Relaxed structures: Ag2O3

In Ag2O3, one Ag atom in 12 was replaced by Mo or W. All runs used one cell of 30 atoms, in which the atoms and the lattice relaxed.

Mo substituting for Ag in Ag2O3 (Fdd2), 1 in 12, relaxed in r2SCAN (VASP):
30
Lattice="5.278 0.0706 5.42 5.3455 -0.0332 -5.4836 -5.2893 6.5365 0.09" pbc="T T T"
O 2.569 3.258 -3.068
O 5.326 0.057 -2.119
Ag 4.035 2.638 -1.889
Ag 1.201 3.946 -1.782
O 2.874 1.067 -1.323
O 2.475 5.462 -1.257
Ag 6.75 0.628 -0.854
Ag -1.373 5.925 -0.823
O 5.419 2.281 -0.259
O -0.2 4.353 -0.332
Ag 6.586 3.986 0.039
Ag -1.248 2.656 0.071
O 8.215 1.09 0.507
O -2.812 5.483 0.558
O 2.95 3.16 0.723
Ag 1.392 0.611 0.909
Ag 3.938 5.93 1.004
O 5.103 0.427 1.339
O 0.249 2.195 1.369
Mo 4.356 2.312 1.428
O 5.081 4.276 1.44
Ag 1.349 3.854 1.901
O 2.938 1.198 2.22
O 2.438 5.54 2.325
Ag 6.704 0.724 2.698
Ag -1.406 5.957 2.838
O 5.296 2.384 3.05
O -0.245 4.319 3.157
O 2.569 3.304 4.271
O -0.014 6.536 5.199

Mo substituting for Ag in Ag2O3 (Fdd2), 1 in 12, relaxed in PBEsol (VASP):
30
Lattice="5.2361 0.0734 5.4201 5.3112 -0.0279 -5.4916 -5.2463 6.4812 0.093" pbc="T T T"
O 2.565 3.25 -3.082
O 5.283 0.073 -2.125
Ag 4.011 2.611 -1.898
Ag 1.201 3.922 -1.795
O 2.835 1.063 -1.329
O 2.477 5.425 -1.258
Ag 6.702 0.632 -0.862
Ag -1.362 5.878 -0.824
O 5.377 2.256 -0.273
O -0.185 4.314 -0.341
Ag 6.539 3.956 0.034
Ag -1.235 2.631 0.066
O 8.143 1.094 0.509
O -2.777 5.435 0.563
O 2.911 3.155 0.73
Ag 1.384 0.609 0.909
Ag 3.907 5.888 1.006
O 5.07 0.411 1.341
O 0.238 2.181 1.382
Mo 4.327 2.304 1.414
O 5.045 4.248 1.442
Ag 1.334 3.829 1.905
O 2.915 1.187 2.21
O 2.435 5.497 2.346
Ag 6.65 0.728 2.68
Ag -1.391 5.909 2.837
O 5.284 2.364 3.039
O -0.229 4.281 3.179
O 2.545 3.266 4.267
O -0.019 6.476 5.209

W substituting for Ag in Ag2O3 (Fdd2), 1 in 12, relaxed in r2SCAN (VASP):
30
Lattice="5.2873 0.0507 5.4423 5.3404 -0.0375 -5.4922 -5.3063 6.5458 0.074" pbc="T T T"
O 2.556 3.264 -3.069
O 5.328 0.05 -2.122
Ag 4.035 2.624 -1.906
Ag 1.195 3.937 -1.772
O 2.875 1.05 -1.334
O 2.453 5.457 -1.265
Ag 6.751 0.614 -0.847
Ag -1.385 5.926 -0.838
O 5.411 2.286 -0.259
O -0.206 4.357 -0.33
Ag 6.586 3.981 0.046
Ag -1.25 2.658 0.073
O 8.221 1.065 0.519
O -2.814 5.496 0.559
O 2.913 3.134 0.684
Ag 1.399 0.609 0.924
Ag 3.92 5.913 1.006
O 5.105 0.45 1.32
O 0.237 2.185 1.379
W 4.354 2.31 1.432
O 5.047 4.24 1.452
Ag 1.346 3.839 1.886
O 2.939 1.211 2.241
O 2.42 5.519 2.321
Ag 6.703 0.699 2.718
Ag -1.407 5.95 2.835
O 5.291 2.368 3.077
O -0.231 4.304 3.131
O 2.582 3.294 4.297
O -0.01 6.508 5.223

W substituting for Ag in Ag2O3 (Fdd2), 1 in 12, relaxed in PBEsol (VASP):
30
Lattice="5.2442 0.055 5.4354 5.31 -0.0344 -5.4982 -5.265 6.4949 0.0815" pbc="T T T"
O 2.552 3.255 -3.08
O 5.288 0.062 -2.13
Ag 4.012 2.6 -1.912
Ag 1.196 3.915 -1.783
O 2.84 1.046 -1.338
O 2.456 5.424 -1.265
Ag 6.708 0.619 -0.86
Ag -1.373 5.882 -0.835
O 5.37 2.26 -0.277
O -0.192 4.321 -0.337
Ag 6.54 3.954 0.038
Ag -1.237 2.636 0.071
O 8.153 1.07 0.516
O -2.782 5.452 0.564
O 2.871 3.126 0.689
Ag 1.39 0.607 0.922
Ag 3.891 5.877 1.008
O 5.072 0.431 1.32
O 0.227 2.172 1.392
W 4.325 2.301 1.415
O 5.01 4.217 1.448
Ag 1.331 3.821 1.89
O 2.916 1.196 2.233
O 2.418 5.484 2.342
Ag 6.651 0.707 2.694
Ag -1.393 5.906 2.836
O 5.277 2.349 3.062
O -0.222 4.272 3.152
O 2.555 3.258 4.289
O -0.018 6.453 5.229
